Relaxed structures: NbFeIrNi

In NbFeIrNi, one Ni atom in 8 was replaced by Li, Pd or Pt. All runs used one cell of 32 atoms, in which the atoms and the lattice relaxed.

NbFeIrNi (Pmmm), spin-polarized, relaxed in r2SCAN:
{"group": "Pmmm", "cell": {"a": 3.749, "b": 3.779, "c": 3.781}, "sites": [["Fe", "1d", 0.5, 0, 0.5], ["Ir", "1g", 0, 0.5, 0.5], ["Nb", "1a", 0, 0, 0], ["Ni", "1f", 0.5, 0.5, 0]]}

Li substituting for Ni in NbFeIrNi (Pmmm), 1 in 8, spin-polarized, relaxed in r2SCAN:
{"group": "Fmmm", "cell": {"a": 7.573, "b": 15.036, "c": 15.102}, "sites": [["Fe", "16j", 0.25, 0.25, 0.1254], ["Fe", "16n", 0.2483, 0, 0.125], ["Ir", "16m", 0, 0.1249, 0.1255], ["Ir", "16m", 0, 0.1261, 0.375], ["Li", "4b", 0, 0, 0.5], ["Nb", "16k", 0.25, 0.125, 0.25], ["Nb", "16o", 0.2479, 0.1269, 0], ["Ni", "4a", 0, 0, 0], ["Ni", "8c", 0, 0.25, 0.25], ["Ni", "8h", 0, 0.2498, 0], ["Ni", "8i", 0, 0, 0.252]]}

Li substituting for Ni in NbFeIrNi (Pmmm), 1 in 8, spin-polarized, relaxed in PBEsol:
{"group": "Fmmm", "cell": {"a": 7.571, "b": 14.81, "c": 14.86}, "sites": [["Fe", "16j", 0.25, 0.25, 0.1251], ["Fe", "16n", 0.2479, 0, 0.3748], ["Ir", "16m", 0, 0.125, 0.3746], ["Ir", "16m", 0, 0.1258, 0.1249], ["Li", "4a", 0, 0, 0], ["Nb", "16k", 0.25, 0.1252, 0.25], ["Nb", "16o", 0.2482, 0.1267, 0.5], ["Ni", "4b", 0, 0, 0.5], ["Ni", "8c", 0, 0.25, 0.25], ["Ni", "8h", 0, 0.2497, 0.5], ["Ni", "8i", 0, 0, 0.2484]]}

Pd substituting for Ni in NbFeIrNi (Pmmm), 1 in 8, spin-polarized, relaxed in r2SCAN:
{"group": "Fmmm", "cell": {"a": 7.571, "b": 15.109, "c": 15.155}, "sites": [["Fe", "16j", 0.25, 0.25, 0.1254], ["Fe", "16n", 0.2475, 0, 0.3737], ["Ir", "16m", 0, 0.1254, 0.3747], ["Ir", "16m", 0, 0.1272, 0.1265], ["Nb", "16k", 0.25, 0.1256, 0.25], ["Nb", "16o", 0.2463, 0.1279, 0.5], ["Ni", "4b", 0, 0, 0.5], ["Ni", "8c", 0, 0.25, 0.25], ["Ni", "8h", 0, 0.2494, 0], ["Ni", "8i", 0, 0, 0.2497], ["Pd", "4a", 0, 0, 0]]}

Pd substituting for Ni in NbFeIrNi (Pmmm), 1 in 8, spin-polarized, relaxed in PBEsol:
{"group": "Fmmm", "cell": {"a": 7.563, "b": 14.865, "c": 14.947}, "sites": [["Fe", "16j", 0.25, 0.25, 0.1254], ["Fe", "16n", 0.2475, 0, 0.1263], ["Ir", "16m", 0, 0.1253, 0.1253], ["Ir", "16m", 0, 0.1271, 0.3735], ["Nb", "16k", 0.25, 0.1252, 0.25], ["Nb", "16o", 0.2464, 0.1276, 0], ["Ni", "4a", 0, 0, 0], ["Ni", "8c", 0, 0.25, 0.25], ["Ni", "8h", 0, 0.2495, 0.5], ["Ni", "8i", 0, 0, 0.2503], ["Pd", "4b", 0, 0, 0.5]]}

Pt substituting for Ni in NbFeIrNi (Pmmm), 1 in 8, spin-polarized, relaxed in r2SCAN:
{"group": "Fmmm", "cell": {"a": 7.574, "b": 15.118, "c": 15.164}, "sites": [["Fe", "16j", 0.25, 0.25, 0.1254], ["Fe", "16n", 0.2478, 0, 0.1263], ["Ir", "16m", 0, 0.1256, 0.1252], ["Ir", "16m", 0, 0.1275, 0.3732], ["Nb", "16k", 0.25, 0.1257, 0.25], ["Nb", "16o", 0.2459, 0.1281, 0], ["Ni", "4a", 0, 0, 0], ["Ni", "8c", 0, 0.25, 0.25], ["Ni", "8h", 0, 0.2493, 0.5], ["Ni", "8i", 0, 0, 0.2496], ["Pt", "4b", 0, 0, 0.5]]}

Pt substituting for Ni in NbFeIrNi (Pmmm), 1 in 8, spin-polarized, relaxed in PBEsol:
{"group": "Fmmm", "cell": {"a": 7.565, "b": 14.877, "c": 14.958}, "sites": [["Fe", "16j", 0.25, 0.25, 0.1255], ["Fe", "16n", 0.2478, 0, 0.1262], ["Ir", "16m", 0, 0.1253, 0.1253], ["Ir", "16m", 0, 0.1274, 0.3733], ["Nb", "16k", 0.25, 0.1252, 0.25], ["Nb", "16o", 0.2458, 0.1279, 0], ["Ni", "4a", 0, 0, 0], ["Ni", "8c", 0, 0.25, 0.25], ["Ni", "8h", 0, 0.2494, 0.5], ["Ni", "8i", 0, 0, 0.2497], ["Pt", "4b", 0, 0, 0.5]]}
